Relaxed structures: TaN

Films of TaN with (11-20) faces were cut to different thicknesses. Each has the bulk's composition, and bare surfaces. The in-plane lattice was held at the bulk's, and all atoms relaxed.

The (11-20) surface of TaN (P-6m2), 4.4 Å film, relaxed in r2SCAN (VASP):
6
Lattice="5.0931 0 0 0 2.889 0 0 0 15.9262" pbc="T T F"
N 4.149 0 6.619
Ta 2.672 1.445 6.567
N 1.669 0 7.963
Ta 5.063 1.445 7.963
N 4.149 0 9.307
Ta 2.672 1.445 9.359

The (11-20) surface of TaN (P-6m2), 5.9 Å film, relaxed in r2SCAN (VASP):
8
Lattice="5.0931 0 0 0 2.889 0 0 0 17.3892" pbc="T T F"
N 4.129 0 6.646
Ta 2.672 1.445 6.596
N 1.686 0 7.903
Ta 0.002 1.445 7.921
N 4.232 0 9.487
Ta 2.549 1.445 9.468
N 1.582 0 10.743
Ta 0.125 1.445 10.793

The (11-20) surface of TaN (P-6m2), 7.3 Å film, relaxed in r2SCAN (VASP):
10
Lattice="5.0931 0 0 0 2.889 0 0 0 18.8523" pbc="T T F"
N 4.124 0 6.647
Ta 2.664 1.445 6.575
N 1.683 0 7.919
Ta 0 1.445 7.931
N 4.275 0 9.426
Ta 2.551 1.445 9.426
N 1.683 0 10.933
Ta 0 1.445 10.921
N 4.124 0 12.205
Ta 2.664 1.445 12.277

The (11-20) surface of TaN (P-6m2), 8.8 Å film, relaxed in r2SCAN (VASP):
12
Lattice="5.0931 0 0 0 2.889 0 0 0 20.3154" pbc="T T F"
N 4.125 0 6.629
Ta 2.66 1.445 6.566
N 1.681 0 7.927
Ta 5.087 1.445 7.917
N 4.263 0 9.43
Ta 2.556 1.445 9.426
N 1.716 0 10.886
Ta 0.01 1.445 10.89
N 4.228 0 12.388
Ta 2.54 1.445 12.398
N 1.578 0 13.686
Ta 0.114 1.445 13.749
